Relaxed structures: In2PbCl2Br2

In In2PbCl2Br2, every Pb atom was replaced by Ge, Sr, Sn or Ba. Each began in the structure of In2PbCl2Br2, and the atoms and the lattice relaxed within its symmetry.

In2PbCl2Br2 (C2/m), relaxed in r2SCAN+rVV10 (our DFT code):
{"group": "C2/m", "cell": {"a": 15.37, "b": 4.276, "c": 7.624, "beta": 113.65}, "sites": [["Br", "4i", 0.2101, 0, 0.2418], ["Cl", "4i", 0.0168, 0.5, 0.7598], ["In", "4i", 0.1347, 0, 0.586], ["Pb", "2a", 0, 0, 0]]}

In2PbCl2Br2 (C2/m), relaxed in SCAN+rVV10 (VASP):
{"group": "C2/m", "cell": {"a": 15.655, "b": 4.279, "c": 7.543, "beta": 114.02}, "sites": [["Br", "4i", 0.2078, 0, 0.2403], ["Cl", "4i", 0.012, 0.5, 0.7541], ["In", "4i", 0.1386, 0, 0.5904], ["Pb", "2a", 0, 0, 0]]}

In2PbCl2Br2 (C2/m), relaxed in LDA (SIESTA) (doubtful: it relaxed to a cell whose proportions differ from the given one's by over 8%):
{"group": "C2/m", "cell": {"a": 14.53, "b": 4.168, "c": 7.444, "beta": 111.82}, "sites": [["Br", "4i", 0.2146, 0, 0.237], ["Cl", "4i", 0.0185, 0.5, 0.7531], ["In", "4i", 0.1294, 0, 0.5705], ["Pb", "2a", 0, 0, 0]]}

In2GeCl2Br2 (started in Immm), unstable to distortion according to a learned potential, relaxed in r2SCAN+rVV10 (our DFT code):
{"group": "C2/m", "cell": {"a": 16.222, "b": 3.994, "c": 6.957, "beta": 115.39}, "sites": [["Br", "4i", 0.1906, 0, 0.1907], ["Cl", "4i", 0, 0.5, 0.7454], ["Ge", "2a", 0, 0, 0], ["In", "4i", 0.1488, 0, 0.6487]]}

In2GeCl2Br2 (started in Immm), unstable to distortion according to a learned potential, relaxed in LDA (SIESTA):
{"group": "C2/m", "cell": {"a": 15.824, "b": 3.91, "c": 6.7, "beta": 115.04}, "sites": [["Br", "4i", 0.191, 0, 0.191], ["Cl", "4i", 0.0001, 0.5, 0.7375], ["Ge", "2a", 0, 0, 0], ["In", "4i", 0.147, 0, 0.6467]]}

In2SrCl2Br2 (C2/m), relaxed in LDA (SIESTA):
{"group": "C2/m", "cell": {"a": 15.627, "b": 4.234, "c": 6.873, "beta": 113.69}, "sites": [["Br", "4i", 0.206, 0, 0.2273], ["Cl", "4i", 0.0059, 0.5, 0.2731], ["In", "4i", 0.1437, 0, 0.6288], ["Sr", "2a", 0, 0, 0]]}

In2SnCl2Br2 (C2/m), unstable to distortion according to a learned potential, relaxed in r2SCAN+rVV10 (our DFT code):
{"group": "C2/m", "cell": {"a": 15.911, "b": 4.252, "c": 7.203, "beta": 114.61}, "sites": [["Br", "4i", 0.2036, 0, 0.2182], ["Cl", "4i", 0.0059, 0.5, 0.746], ["In", "4i", 0.143, 0, 0.6196], ["Sn", "2a", 0, 0, 0]]}

In2SnCl2Br2 (C2/m), unstable to distortion according to a learned potential, relaxed in SCAN+rVV10 (VASP):
{"group": "C2/m", "cell": {"a": 16.239, "b": 4.236, "c": 7.173, "beta": 115.5}, "sites": [["Br", "4i", 0.202, 0, 0.2169], ["Cl", "4i", 0.0019, 0.5, 0.7412], ["In", "4i", 0.1461, 0, 0.6312], ["Sn", "2a", 0, 0, 0]]}

In2SnCl2Br2 (C2/m), unstable to distortion according to a learned potential, relaxed in LDA (SIESTA):
{"group": "C2/m", "cell": {"a": 15.405, "b": 4.178, "c": 6.891, "beta": 113.88}, "sites": [["Br", "4i", 0.205, 0, 0.2139], ["Cl", "4i", 0.0034, 0.5, 0.7348], ["In", "4i", 0.1405, 0, 0.6198], ["Sn", "2a", 0, 0, 0]]}

In2BaCl2Br2 (C2/m), relaxed in r2SCAN+rVV10 (our DFT code):
{"group": "C2/m", "cell": {"a": 14.998, "b": 4.509, "c": 8.034, "beta": 112.16}, "sites": [["Ba", "2a", 0, 0, 0], ["Br", "4i", 0.2215, 0, 0.2718], ["Cl", "4i", 0.0136, 0.5, 0.757], ["In", "4i", 0.1287, 0, 0.5657]]}

In2BaCl2Br2 (C2/m), relaxed in SCAN+rVV10 (VASP):
{"group": "C2/m", "cell": {"a": 15.135, "b": 4.504, "c": 8.004, "beta": 112.26}, "sites": [["Ba", "2a", 0, 0, 0], ["Br", "4i", 0.2203, 0, 0.2711], ["Cl", "4i", 0.015, 0.5, 0.758], ["In", "4i", 0.1311, 0, 0.5721]]}

In2BaCl2Br2 (C2/m), held on the lattice of In2PbCl2Br2, relaxed in rVV10 (our DFT code):
{"group": "C2/m", "cell": {"a": 15.949, "b": 4.309, "c": 7.421, "beta": 113.23}, "sites": [["Ba", "2a", 0, 0, 0], ["Br", "4i", 0.2153, 0, 0.2171], ["Cl", "4i", 0.0236, 0.5, 0.7439], ["In", "4i", 0.14, 0, 0.5917]]}

In2BaCl2Br2 (C2/m), held on the lattice of In2PbCl2Br2, relaxed in r2SCAN+rVV10 (our DFT code) (doubtful: it relaxed to a cell whose proportions differ from the given one's by over 8%):
{"group": "C2/m", "cell": {"a": 15.277, "b": 4.271, "c": 7.676, "beta": 113.55}, "sites": [["Ba", "2a", 0, 0, 0], ["Br", "4i", 0.2216, 0, 0.2445], ["Cl", "4i", 0.0317, 0.5, 0.7596], ["In", "4i", 0.1303, 0, 0.5709]]}

In2BaCl2Br2 (C2/m), held on the lattice of In2PbCl2Br2, relaxed in SCAN+rVV10 (VASP):
{"group": "C2/m", "cell": {"a": 15.606, "b": 4.272, "c": 7.564, "beta": 113.89}, "sites": [["Ba", "2a", 0, 0, 0], ["Br", "4i", 0.2206, 0, 0.2343], ["Cl", "4i", 0.0351, 0.5, 0.7618], ["In", "4i", 0.1339, 0, 0.5796]]}

In2BaCl2Br2 (C2/m), held on the lattice of In2PbCl2Br2, relaxed in LDA (SIESTA) (doubtful: it relaxed to a cell whose proportions differ from the given one's by over 8%):
{"group": "C2/m", "cell": {"a": 14.53, "b": 4.17, "c": 7.433, "beta": 111.81}, "sites": [["Ba", "2a", 0, 0, 0], ["Br", "4i", 0.225, 0, 0.2327], ["Cl", "4i", 0.0302, 0.5, 0.7495], ["In", "4i", 0.1283, 0, 0.5572]]}
